Computed properties of Ca4Ru (Pm-3m)

This crystal was derived from Ca4Ni (Pm-3m) by replacing Ni by Co, then replacing Co by Pt, then replacing Pt by Ru.

Method
We optimised the atoms and lattice with plane-wave r2SCAN in our DFT code, keeping the symmetry. For comparison we relaxed it with the hybrid HSE06 (our DFT code), PBEsol (our DFT code) and the machine-learned potential PET-OMat-S.

Computing times, on virtual CPUs of a shared Intel Xeon server
Method | k-points | One run
r2SCAN (our DFT code) | 7×7×7 | 31 s on 1 CPU
r2SCAN (VASP) | 7×7×7 | not given
PBEsol (our DFT code) | 7×7×7 | 24 s on 1 CPU
SCAN (VASP) | 7×7×7 | not given
HSE06 (our DFT code) | 6×6×6 | 93 s on 4 CPUs
HISS (our DFT code) | 6×6×6 | 95 s on 4 CPUs
PET-OMat-S | n/a | under 1 s on 1 CPU
PBEsol+DMFT (w2dynamics) | 8×8×8 | not given
One run is the wall time to compute the 5-atom cell from scratch, at fixed geometry with those k-points, plus any analysis of its bands, orbitals and charges, which differs between methods. DMFT's k-points and times are for primitive cells, which can have fewer atoms, and one run covers its bands and all the iterations of its loop.

HSE06 tends to make a metal's bands too wide and its moments too large, so a GGA is often nearer to measurement. The density of states is a broadened average over interpolated bands, and can be 20% or more from the value at the Fermi level itself.

Properties
Formation energy (eV/atom): r2SCAN gives 0.158, HSE06 gives 0.161, PBEsol gives 0.187, PET-OMat-S gives 0.161
Volume per atom (Å³): r2SCAN gives 34.61, HSE06 gives 34.77, PBEsol gives 33.13, PET-OMat-S gives 34.90
Bulk modulus (GPa): HSE06 gives 29, PBEsol gives 29, PET-OMat-S gives 28
Density of states at E_F (states/eV per atom): r2SCAN gives 0.74, HSE06 gives 0.53, PBEsol gives 0.95
Shear modulus (GPa): HSE06 gives 15, PBEsol gives 15, PET-OMat-S gives 14
Debye temperature from elasticity (K): HSE06 gives 251, PBEsol gives 246, PET-OMat-S gives 239
Highest phonon at Γ (cm⁻¹): r2SCAN gives 201, HSE06 gives 203, PBEsol gives 203, PET-OMat-S gives 200

It has no band gap in r2SCAN. It has none in HSE06 or HISS either. Dynamical mean-field theory (PBEsol+DMFT in w2dynamics; U = 4.7 eV and J = 0.62 eV on Ru d) describes the paramagnet at 600 K. Such results depend on U and J. The paramagnet is a Fermi liquid. It has a mass enhancement of 1.1 and no large unscreened d moment.

Stability
At 0 K, r2SCAN finds no imaginary vibration at the zone centre. In r2SCAN it is unstable against its elements.

Structure
{"space_group": "Pm-3m (No. 221)", "abc_angstrom": [5.573, 5.573, 5.573], "angles": [90, 90, 90], "sites": [["Ca", "1a", 0, 0, 0], ["Ca", "3c", 0, 0.5, 0.5], ["Ru", "1b", 0.5, 0.5, 0.5]]}